Relaxed structures: Ti6GaSn

In Ti6GaSn, every Ti atom was replaced by Zr, Hf or Ta. Each began in the structure of Ti6GaSn, and the atoms and the lattice relaxed within its symmetry.

Ti6GaSn (P-6m2), relaxed in PBE (VASP):
{"group": "P-6m2", "cell": {"a": 5.812, "c": 4.708}, "sites": [["Ga", "1a", 0, 0, 0], ["Sn", "1d", "1/3", "2/3", 0.5], ["Ti", "3j", 0.5011, 0.0023, 0], ["Ti", "3k", 0.3292, 0.1646, 0.5]]}

Zr6GaSn (P-6m2), held on the lattice of Ti6GaSn, relaxed in PBE (VASP):
{"group": "P-6m2", "cell": {"a": 5.812, "c": 4.708}, "sites": [["Ga", "1a", 0, 0, 0], ["Sn", "1d", "1/3", "2/3", 0.5], ["Zr", "3j", 0.0033, 0.5017, 0], ["Zr", "3k", 0.3243, 0.1621, 0.5]]}
